Relaxed structures: BaSi2

In BaSi2, one Si atom in 16 (site 1 of 3) was replaced by Al, Ga or As. All runs used one cell of 24 atoms, in which the atoms and the lattice relaxed.

Al substituting for Si (site 1 of 3) in BaSi2 (Pnma), 1 in 16, spin-polarized, relaxed in PBE (GPAW):
24
Lattice="0.0334 -6.8002 0.0262 -9.0418 0.0445 0.053 0.0688 0.0454 -11.5661" pbc="T T T"
Si -7.178 -4.99 -11.124
Ba -7.435 -1.604 -10.467
Si -3.663 -1.622 -10.386
Si -1.723 -0.286 -9.94
Al -1.596 -2.935 -9.787
Ba -4.345 -5.067 -9.281
Ba -8.827 -5.129 -7.892
Si -6.247 -2.895 -7.42
Si -6.263 -0.477 -7.431
Si -8.294 -1.711 -6.891
Ba -3.089 -1.659 -6.819
Si -2.702 -5.06 -6.167
Si -6.333 -1.67 -5.346
Si -0.739 -5.069 -4.715
Ba -5.895 -5.06 -4.616
Si -2.743 -6.275 -4.072
Si -2.74 -3.86 -4.071
Ba -0.106 -1.668 -3.561
Ba -4.56 -1.639 -2.124
Si -7.246 -3.835 -1.653
Si -7.245 -6.255 -1.64
Ba -1.371 -5.063 -1.109
Si -5.25 -5.043 -0.983
Si -1.687 -1.651 -0.348

Ga substituting for Si (site 1 of 3) in BaSi2 (Pnma), 1 in 16, spin-polarized, relaxed in PBE (GPAW):
24
Lattice="0.0259 -6.7978 0.0217 -9.0356 0.0345 0.0479 0.0623 0.0376 -11.5632" pbc="T T T"
Si -7.178 -5.011 -11.128
Ba -7.467 -1.623 -10.46
Si -3.672 -1.617 -10.396
Si -1.729 -0.309 -9.935
Ga -1.618 -3.018 -9.787
Ba -4.349 -5.066 -9.286
Ba -8.839 -5.11 -7.915
Si -6.25 -2.889 -7.425
Si -6.255 -0.471 -7.433
Si -8.285 -1.691 -6.876
Ba -3.078 -1.669 -6.833
Si -2.711 -5.069 -6.168
Si -6.322 -1.67 -5.348
Si -0.743 -5.075 -4.722
Ba -5.901 -5.064 -4.624
Si -2.746 -6.28 -4.074
Si -2.743 -3.864 -4.076
Ba -0.108 -1.673 -3.556
Ba -4.561 -1.65 -2.127
Si -7.245 -3.844 -1.655
Si -7.247 -6.264 -1.647
Ba -1.377 -5.065 -1.112
Si -5.249 -5.058 -0.993
Si -1.696 -1.656 -0.347

As substituting for Si (site 1 of 3) in BaSi2 (Pnma), 1 in 16, relaxed in PBE (GPAW):
24
Lattice="-0.0209 -6.7473 0.0108 -9.0598 -0.0277 0.0084 0.0108 0.0185 -11.5614" pbc="T T T"
Si -7.287 -5.06 -11.119
Si -3.746 -1.62 -10.565
Ba -7.62 -1.679 -10.453
As -1.789 -2.985 -9.877
Si -1.739 -0.465 -9.878
Ba -4.436 -5.074 -9.271
Ba -8.931 -5.071 -7.979
Si -6.293 -2.904 -7.456
Si -6.275 -0.477 -7.465
Si -8.296 -1.677 -6.85
Ba -3.134 -1.671 -6.841
Si -2.754 -5.077 -6.17
Si -6.339 -1.686 -5.376
Ba -5.954 -5.074 -4.667
Si -0.782 -5.1 -4.718
Si -2.797 -6.288 -4.061
Si -2.779 -3.868 -4.09
Ba -0.12 -1.703 -3.552
Ba -4.674 -1.694 -2.266
Si -7.318 -6.266 -1.666
Si -7.283 -3.849 -1.644
Ba -1.411 -5.038 -1.121
Si -5.303 -5.094 -0.984
Si -1.78 -1.659 -0.437
